Relaxed structures: ZrTi7N8

A uniaxial stress strained ZrTi7N8 along [001]. Positive strain is tensile. Indices refer to the conventional cell of the ordered crystal (P2/m). On the cubic axes of the simpler crystal in which Ti and Zr aren't told apart, [001] is of the type <332>. The atoms and the rest of the lattice relaxed, so that the only stress is the imposed one.

ZrTi7N8 (P2/m), +1.2% uniaxial strain along [001], relaxed in PBEsol (Quantum ESPRESSO):
{"group": "P2/m", "cell": {"a": 5.197, "b": 2.995, "c": 10.102, "beta": 100.06}, "sites": [["N", "2m", 0.1262, 0, 0.877], ["N", "2m", 0.3854, 0, 0.6306], ["N", "2n", 0.1301, 0.5, 0.3648], ["N", "2n", 0.3743, 0.5, 0.122], ["Ti", "1b", 0, 0.5, 0], ["Ti", "1d", 0.5, 0, 0], ["Ti", "1h", 0.5, 0.5, 0.5], ["Ti", "2m", 0.2516, 0, 0.246], ["Ti", "2n", 0.2551, 0.5, 0.7557], ["Zr", "1c", 0, 0, 0.5]]}

ZrTi7N8 (P2/m), +2.4% uniaxial strain along [001], relaxed in PBEsol (Quantum ESPRESSO):
{"group": "P2/m", "cell": {"a": 5.186, "b": 2.984, "c": 10.222, "beta": 100.17}, "sites": [["N", "2m", 0.1263, 0, 0.8771], ["N", "2m", 0.3854, 0, 0.6308], ["N", "2n", 0.1297, 0.5, 0.3647], ["N", "2n", 0.3743, 0.5, 0.122], ["Ti", "1b", 0, 0.5, 0], ["Ti", "1d", 0.5, 0, 0], ["Ti", "1h", 0.5, 0.5, 0.5], ["Ti", "2m", 0.2513, 0, 0.246], ["Ti", "2n", 0.2549, 0.5, 0.7556], ["Zr", "1c", 0, 0, 0.5]]}

ZrTi7N8 (P2/m), +3.6% uniaxial strain along [001], relaxed in PBEsol (Quantum ESPRESSO):
{"group": "P2/m", "cell": {"a": 5.176, "b": 2.975, "c": 10.342, "beta": 100.3}, "sites": [["N", "2m", 0.1264, 0, 0.8772], ["N", "2m", 0.3853, 0, 0.6311], ["N", "2n", 0.1294, 0.5, 0.3645], ["N", "2n", 0.3743, 0.5, 0.1221], ["Ti", "1b", 0, 0.5, 0], ["Ti", "1d", 0.5, 0, 0], ["Ti", "1h", 0.5, 0.5, 0.5], ["Ti", "2m", 0.251, 0, 0.2461], ["Ti", "2n", 0.2546, 0.5, 0.7556], ["Zr", "1c", 0, 0, 0.5]]}

ZrTi7N8 (P2/m), +3.6% uniaxial strain along [001], other dimensions held, relaxed in PBEsol (Quantum ESPRESSO):
{"group": "P2/m", "cell": {"a": 5.215, "b": 3.005, "c": 10.342, "beta": 100.3}, "sites": [["N", "2m", 0.1264, 0, 0.8772], ["N", "2m", 0.3852, 0, 0.6309], ["N", "2n", 0.1294, 0.5, 0.365], ["N", "2n", 0.3744, 0.5, 0.1221], ["Ti", "1b", 0, 0.5, 0], ["Ti", "1d", 0.5, 0, 0], ["Ti", "1h", 0.5, 0.5, 0.5], ["Ti", "2m", 0.2514, 0, 0.2464], ["Ti", "2n", 0.2549, 0.5, 0.7559], ["Zr", "1c", 0, 0, 0.5]]}
